Crystal record: KCoGaF6 (Imma)

The starting structure is that of CsMgAlF6 (Imma), with Mg replaced by Co, Cs replaced by K, and Al replaced by Ga.

VASP relaxed the atoms and the lattice in PBE+U, with PBE PAW potentials (F, K_sv, Co, Ga_d), a 520 eV cutoff, Gaussian smearing of 0.05 eV, U = 3.32 eV on Co d and 4×4×4 k-points along the computed cell's own vectors. r2SCAN was run once at that geometry, with no U, from the same starting spins. The spins are collinear and spin–orbit coupling is left out, so no moment has an orbital part. An atom's moment is the part within a sphere round it, so the atoms' moments needn't add up to the cell's. In a test, such moments on V to Ni lay typically 0.2 to 0.4 μB from measured ordered moments. In a test, a search of spin orders like the one below ended with antiparallel spins for three in four known antiferromagnets, and with parallel ones for seven in eight ferromagnets.

Computing times, on virtual CPUs of a shared Intel Xeon server
Method | k-points | Work | Runs | Total CPU time
PBE+U (VASP) | 4×4×4 | 1 cell of 18 atoms, relaxed | 6 | 3.8 h
r2SCAN (VASP) | 4×4×4 | 1 cell of 18 atoms, fixed geometry | 1 | 1.8 h
A total includes any relaxation, mostly from another method's geometry, and further runs for band edges, spin states, other properties or references, whose cells and meshes can differ.

A machine-learned potential finds that the relaxed structure, once disturbed, distorts and gains about 5 meV per atom or more. The PBE+U formation energy is against the pure elements, each relaxed by the same method but with no U on Co. It includes the fitted corrections of Wang et al. (2021) that the Materials Project uses: −0.462 eV for each F and −1.638 eV for each Co. In a test on known compounds, such values lay typically 0.05 eV per atom from measured enthalpies, and over 0.18 in one case of ten. It doesn't show whether the crystal is stable against other compounds.

Property | Method and value
Net spin moment of the 18-atom cell | PBE+U gives 0.00 μB, r2SCAN gives 0.00 μB
Formation energy | PBE+U gives −2.808 eV/atom
Volume | PBE+U gives 15.58 Å³ per atom

In PBE+U the state given has antiparallel spins that cancel, and a gap at the computed k-points. Its spins started with sizes of 4 μB on Co. The crystal was first relaxed from a start with parallel spins, and one other pattern of signs was then tried at that geometry. That lay 3 meV per atom of Co below the first state, so it was relaxed in its turn and is the one given. The first had parallel spins, with a net moment of 6.00 μB for this cell. So small a difference leaves the true order open. The relaxation kept the symmetry of the atoms and their starting spins. Any distortions of under 0.02 Å were then averaged out.

The crystal is orthorhombic (Imma). Its 18-atom cell in fractional coordinates:
a, b, c = 7.365, 7.365, 7.365 Å; α, β, γ = 119.58°, 121.31°, 89.23°
F 0.0597 0.8097 0.25
F 0.6687 0.4187 0.25
F 0.0696 0.8338 0.646
F 0.6878 0.4236 0.854
F 0.6878 0.8338 0.2642
F 0.0696 0.4236 0.2358
F 0.9403 0.1903 0.75
F 0.3313 0.5813 0.75
F 0.9304 0.1662 0.354
F 0.3122 0.5764 0.146
F 0.3122 0.1662 0.7358
F 0.9304 0.5764 0.7642
K 0.5962 0.8462 0.75
K 0.4038 0.1538 0.25
Co 0.5 0.5 0
Co 0 0.5 0.5
Ga 0 0.5 0
Ga 0 0 0.5

Spin moments in μB, in the same order of atoms:
PBE+U: 0.00 0.00 −0.02 0.02 0.02 −0.02 0.00 0.00 −0.02 0.02 0.02 −0.02 0.00 0.00 2.79 −2.79 0.00 0.00
r2SCAN: 0.00 0.00 −0.03 0.03 0.03 −0.03 0.00 0.00 −0.03 0.03 0.03 −0.03 0.00 0.00 2.76 −2.76 0.00 0.00